Computed properties of MgCdZn2Te4 (P-42m)

MgCdZn2Te4 was modelled from MgCdZn2Se4 (P-42m; itself made from CdZn3Se4 by substitution) by replacing Se by Te.

r2SCAN: meta-GGA DFT (our DFT code), gave the structure
HSE06: hybrid DFT (VASP), at the r2SCAN geometry
PBEsol: plane-wave DFT (our DFT code), relaxed for itself

Computing times, on virtual CPUs of a shared AMD EPYC server
Method | k-points | One run
r2SCAN (our DFT code) | 5×5×5 | 75 s on 1 CPU
PBEsol (our DFT code) | 5×5×5 | 39 s on 1 CPU
mBJ (VASP) | 5×5×5 | not given
HLE17 (VASP) | 5×5×5 | not given
HISS (our DFT code) | 3×3×3 | 73 s on 1 CPU
HSE06 (VASP) | 3×3×3 | not given
One run is the wall time to compute the 8-atom cell from scratch, at fixed geometry with those k-points, plus any analysis of its bands, orbitals and charges, which differs between methods.

Spin-orbit coupling is left out of the properties listed below, though the crystal holds Te. For the thermal conductivity, force constants were fitted to randomly displaced supercells, with k-meshes of their own, for the phonons' Boltzmann equation with three-phonon, four-phonon and isotope scattering. The crystal is perfect, ordered and at its 0 K volume, and conduction and scattering by electrons are left out. With r2SCAN or PBEsol, half of about 90 measured crystals came within a fifth and nine in ten within a factor of 2, not counting the softest and most anharmonic, for which no value is given. A random alloy can conduct several times less than an ordered one, and tens of times less if its masses differ widely. A learned potential lacks long-range dipole forces, and is typically 10 to 25% from DFT.

The crystal is tetragonal (P-42m). Its primitive cell in extended XYZ format, in Å:
8
Lattice="6.2811 0 0 0 6.2811 0 0 0 6.378" pbc="T T T"
Mg 3.141 3.141 0
Zn 0 3.141 3.189
Zn 3.141 0 3.189
Te 4.694 4.694 1.708
Te 4.694 1.588 4.67
Te 1.588 4.694 4.67
Te 1.588 1.588 1.708
Cd 0 0 0

Property | r2SCAN | HSE06 | PBEsol
Band gap (eV) | 1.76 | 2.14 | 1.21
Formation energy (eV/atom) | −0.673 | n/a | −0.488
Volume per atom (Å³) | 31.45 | n/a | 30.74
Mean lattice thermal conductivity at 300 K (W/(m K)) | 7.02 | n/a | n/a

In r2SCAN the gap is direct; the valence edge is mainly Te p; the conduction edge is mainly Zn s and Te s.

At 0 K, r2SCAN finds no imaginary vibration at the zone centre.